Relaxed structures: Li2CN2

In Li2CN2, every N atom was replaced by P or As. Each began in the structure of Li2CN2, and the atoms and the lattice relaxed within its symmetry.

Li2CN2 (I4/mmm), relaxed in AM05 (ABINIT):
{"group": "I4/mmm", "cell": {"a": 3.695, "c": 8.698}, "sites": [["C", "2a", 0, 0, 0], ["Li", "4d", 0, 0.5, 0.25], ["N", "4e", 0, 0, 0.142]]}

Li2CP2 (I4/mmm), relaxed in AM05 (ABINIT):
{"group": "I4/mmm", "cell": {"a": 4.911, "c": 9.954}, "sites": [["C", "2a", 0, 0, 0], ["Li", "4d", 0, 0.5, 0.25], ["P", "4e", 0, 0, 0.1654]]}

Li2CAs2 (I4/mmm), relaxed in PBEsol (VASP):
{"group": "I4/mmm", "cell": {"a": 5.122, "c": 10.024}, "sites": [["As", "4e", 0, 0, 0.1765], ["C", "2a", 0, 0, 0], ["Li", "4d", 0, 0.5, 0.25]]}

Li2CAs2 (I4/mmm), relaxed in AM05 (ABINIT):
{"group": "I4/mmm", "cell": {"a": 5.136, "c": 10.17}, "sites": [["As", "4e", 0, 0, 0.1732], ["C", "2a", 0, 0, 0], ["Li", "4d", 0, 0.5, 0.25]]}
